Relaxed structures: Al7P6Sb

A uniaxial stress strained Al7P6Sb along [010]. Positive strain is tensile. Indices refer to the conventional cell of the ordered crystal (Cm). On the cubic axes of the simpler crystal in which P and Sb aren't told apart, [010] is of the type <110>. The atoms and the rest of the lattice relaxed, so that the only stress is the imposed one.

Al7P6Sb (Cm), -0.75% uniaxial strain along [010], relaxed in r2SCAN (VASP):
{"group": "Cm", "cell": {"a": 13.062, "b": 3.909, "c": 11.847, "beta": 95.83}, "sites": [["Al", "2a", 0.0712, 0.5, 0.2868], ["Al", "2a", 0.1441, 0, 0.5637], ["Al", "2a", 0.2184, 0.5, 0.8355], ["Al", "2a", 0.2904, 0, 0.1616], ["Al", "2a", 0.3595, 0.5, 0.4345], ["Al", "2a", 0.4332, 0, 0.7125], ["Al", "2a", 0.4835, 0.5, 0.003], ["P", "2a", 0.0345, 0, 0.3905], ["P", "2a", 0.1069, 0.5, 0.6661], ["P", "2a", 0.2502, 0.5, 0.2622], ["P", "2a", 0.3238, 0, 0.5387], ["P", "2a", 0.3962, 0.5, 0.8161], ["P", "2a", 0.4608, 0, 0.1132], ["Sb", "2a", 0.1773, 0, 0.9658]]}

Al7P6Sb (Cm), -0.75% uniaxial strain along [010], relaxed in PBEsol (VASP):
{"group": "Cm", "cell": {"a": 13.05, "b": 3.909, "c": 11.837, "beta": 95.81}, "sites": [["Al", "2a", 0.0712, 0.5, 0.2866], ["Al", "2a", 0.1442, 0, 0.5632], ["Al", "2a", 0.2183, 0.5, 0.8351], ["Al", "2a", 0.2905, 0, 0.162], ["Al", "2a", 0.3597, 0.5, 0.4349], ["Al", "2a", 0.4334, 0, 0.7128], ["Al", "2a", 0.4831, 0.5, 0.003], ["P", "2a", 0.0344, 0, 0.3901], ["P", "2a", 0.1067, 0.5, 0.6655], ["P", "2a", 0.2502, 0.5, 0.2626], ["P", "2a", 0.3239, 0, 0.5391], ["P", "2a", 0.3963, 0.5, 0.8161], ["P", "2a", 0.4609, 0, 0.1131], ["Sb", "2a", 0.1773, 0, 0.9659]]}

Al7P6Sb (Cm), +0.75% uniaxial strain along [010], relaxed in r2SCAN (VASP):
{"group": "Cm", "cell": {"a": 13.042, "b": 3.968, "c": 11.772, "beta": 95.55}, "sites": [["Al", "2a", 0.0709, 0.5, 0.2872], ["Al", "2a", 0.144, 0, 0.564], ["Al", "2a", 0.2183, 0.5, 0.8359], ["Al", "2a", 0.2902, 0, 0.1623], ["Al", "2a", 0.3594, 0.5, 0.435], ["Al", "2a", 0.4332, 0, 0.7129], ["Al", "2a", 0.4832, 0.5, 0.0034], ["P", "2a", 0.0347, 0, 0.39], ["P", "2a", 0.1072, 0.5, 0.6655], ["P", "2a", 0.2503, 0.5, 0.2619], ["P", "2a", 0.324, 0, 0.5382], ["P", "2a", 0.3964, 0.5, 0.8155], ["P", "2a", 0.4608, 0, 0.1128], ["Sb", "2a", 0.1774, 0, 0.9653]]}

Al7P6Sb (Cm), +0.75% uniaxial strain along [010], relaxed in PBEsol (VASP):
{"group": "Cm", "cell": {"a": 13.029, "b": 3.968, "c": 11.757, "beta": 95.52}, "sites": [["Al", "2a", 0.0709, 0.5, 0.2871], ["Al", "2a", 0.1441, 0, 0.5636], ["Al", "2a", 0.2182, 0.5, 0.8355], ["Al", "2a", 0.2902, 0, 0.1628], ["Al", "2a", 0.3595, 0.5, 0.4355], ["Al", "2a", 0.4334, 0, 0.7132], ["Al", "2a", 0.4828, 0.5, 0.0035], ["P", "2a", 0.0345, 0, 0.3896], ["P", "2a", 0.107, 0.5, 0.6648], ["P", "2a", 0.2503, 0.5, 0.2623], ["P", "2a", 0.3241, 0, 0.5386], ["P", "2a", 0.3966, 0.5, 0.8155], ["P", "2a", 0.4609, 0, 0.1127], ["Sb", "2a", 0.1774, 0, 0.9655]]}

Al7P6Sb (Cm), +1.5% uniaxial strain along [010], relaxed in r2SCAN (VASP):
{"group": "Cm", "cell": {"a": 13.033, "b": 3.998, "c": 11.733, "beta": 95.4}, "sites": [["Al", "2a", 0.0708, 0.5, 0.2874], ["Al", "2a", 0.144, 0, 0.5642], ["Al", "2a", 0.2183, 0.5, 0.8361], ["Al", "2a", 0.29, 0, 0.1627], ["Al", "2a", 0.3593, 0.5, 0.4352], ["Al", "2a", 0.4332, 0, 0.713], ["Al", "2a", 0.4831, 0.5, 0.0037], ["P", "2a", 0.0347, 0, 0.3898], ["P", "2a", 0.1073, 0.5, 0.6652], ["P", "2a", 0.2503, 0.5, 0.2618], ["P", "2a", 0.3241, 0, 0.538], ["P", "2a", 0.3965, 0.5, 0.8152], ["P", "2a", 0.4608, 0, 0.1126], ["Sb", "2a", 0.1775, 0, 0.9651]]}

Al7P6Sb (Cm), +1.5% uniaxial strain along [010], relaxed in PBEsol (VASP):
{"group": "Cm", "cell": {"a": 13.018, "b": 3.997, "c": 11.715, "beta": 95.37}, "sites": [["Al", "2a", 0.0708, 0.5, 0.2873], ["Al", "2a", 0.144, 0, 0.5638], ["Al", "2a", 0.2181, 0.5, 0.8357], ["Al", "2a", 0.2901, 0, 0.1632], ["Al", "2a", 0.3595, 0.5, 0.4358], ["Al", "2a", 0.4334, 0, 0.7134], ["Al", "2a", 0.4826, 0.5, 0.0038], ["P", "2a", 0.0346, 0, 0.3893], ["P", "2a", 0.1072, 0.5, 0.6645], ["P", "2a", 0.2504, 0.5, 0.2622], ["P", "2a", 0.3242, 0, 0.5384], ["P", "2a", 0.3967, 0.5, 0.8151], ["P", "2a", 0.4609, 0, 0.1124], ["Sb", "2a", 0.1775, 0, 0.9653]]}

Al7P6Sb (Cm), +1.5% uniaxial strain along [010], other dimensions held, relaxed in r2SCAN (VASP):
{"group": "Cm", "cell": {"a": 13.052, "b": 3.998, "c": 11.81, "beta": 95.69}, "sites": [["Al", "2a", 0.0709, 0.5, 0.2875], ["Al", "2a", 0.1439, 0, 0.5643], ["Al", "2a", 0.2182, 0.5, 0.8363], ["Al", "2a", 0.2901, 0, 0.1624], ["Al", "2a", 0.3593, 0.5, 0.4351], ["Al", "2a", 0.4331, 0, 0.713], ["Al", "2a", 0.4832, 0.5, 0.0036], ["P", "2a", 0.0348, 0, 0.3899], ["P", "2a", 0.1072, 0.5, 0.6654], ["P", "2a", 0.2504, 0.5, 0.2616], ["P", "2a", 0.324, 0, 0.5379], ["P", "2a", 0.3964, 0.5, 0.8153], ["P", "2a", 0.4609, 0, 0.1126], ["Sb", "2a", 0.1775, 0, 0.965]]}

Al7P6Sb (Cm), +1.5% uniaxial strain along [010], other dimensions held, relaxed in PBEsol (VASP):
{"group": "Cm", "cell": {"a": 13.039, "b": 3.997, "c": 11.797, "beta": 95.67}, "sites": [["Al", "2a", 0.0709, 0.5, 0.2874], ["Al", "2a", 0.144, 0, 0.5639], ["Al", "2a", 0.2181, 0.5, 0.8359], ["Al", "2a", 0.2901, 0, 0.1629], ["Al", "2a", 0.3595, 0.5, 0.4356], ["Al", "2a", 0.4333, 0, 0.7133], ["Al", "2a", 0.4828, 0.5, 0.0037], ["P", "2a", 0.0346, 0, 0.3895], ["P", "2a", 0.1071, 0.5, 0.6647], ["P", "2a", 0.2504, 0.5, 0.262], ["P", "2a", 0.3241, 0, 0.5383], ["P", "2a", 0.3966, 0.5, 0.8153], ["P", "2a", 0.461, 0, 0.1125], ["Sb", "2a", 0.1775, 0, 0.9651]]}
